Computed properties of SnGe4Si (Imm2)

The starting structure is that of Ge (Fd-3m), with 1/6 of the Ge replaced by Sn and 1/6 of the Ge replaced by Si in one ordered arrangement.

Method
Structure relaxed by PBEsol in the program GPAW. Relaxed separately: the machine-learned potential PET-OMat-S.

Computing times, on virtual CPUs of a shared server
Method | k-points | One run
PBEsol (GPAW) | 6×6×6 | 3.7 min on 2 CPUs
PET-OMat-S | n/a | under 1 s on 1 CPU
One run is the wall time to compute the 6-atom cell from scratch, at fixed geometry with those k-points, plus any analysis of its bands, orbitals and charges, which differs between methods.

Properties
Property | Method and value
Formation energy (eV/atom) | PBEsol gives 0.059, PET-OMat-S gives 0.058
Volume per atom (Å³) | PBEsol gives 24.23, PET-OMat-S gives 25.25
Bulk modulus (GPa) | PBEsol gives 65, PET-OMat-S gives 54
Highest TO phonon at Γ (cm⁻¹) | PBEsol gives 365, PET-OMat-S gives 351

It has no band gap in PBEsol.

Stability
At 0 K, PBEsol finds no imaginary vibration at the zone centre. In PBEsol it is unstable against its elements.

Structure
data_SnGe4Si
_symmetry_space_group_name_H-M 'Imm2'
_symmetry_Int_Tables_number 44
_cell_length_a 4.088
_cell_length_b 4.104
_cell_length_c 17.333
_cell_angle_alpha 90
_cell_angle_beta 90
_cell_angle_gamma 90
loop_
_atom_site_label
_atom_site_fract_x
_atom_site_fract_y
_atom_site_fract_z
Si1 0 0.5 0.2422
Ge1 0 0 0.0036
Ge2 0.5 0 0.0844
Ge3 0 0 0.665
Ge4 0.5 0 0.4237
Sn1 0 0 0.331